Relaxed structures: Zr3HfO8

In Zr3HfO8, every O atom was replaced by S or Se. Each began in the structure of Zr3HfO8, and the atoms and the lattice relaxed within its symmetry.

Zr3HfSe8 (R-3m), unstable to distortion according to a learned potential, relaxed in PBEsol (VASP):
{"group": "R-3m", "cell": {"a": 4.959, "c": 35.741}, "sites": [["Hf", "3b", 0, 0, 0.5], ["Se", "6c", 0, 0, 0.0748], ["Se", "6c", 0, 0, 0.1749], ["Se", "6c", 0, 0, 0.325], ["Se", "6c", 0, 0, 0.4261], ["Zr", "3a", 0, 0, 0], ["Zr", "6c", 0, 0, 0.2502]]}
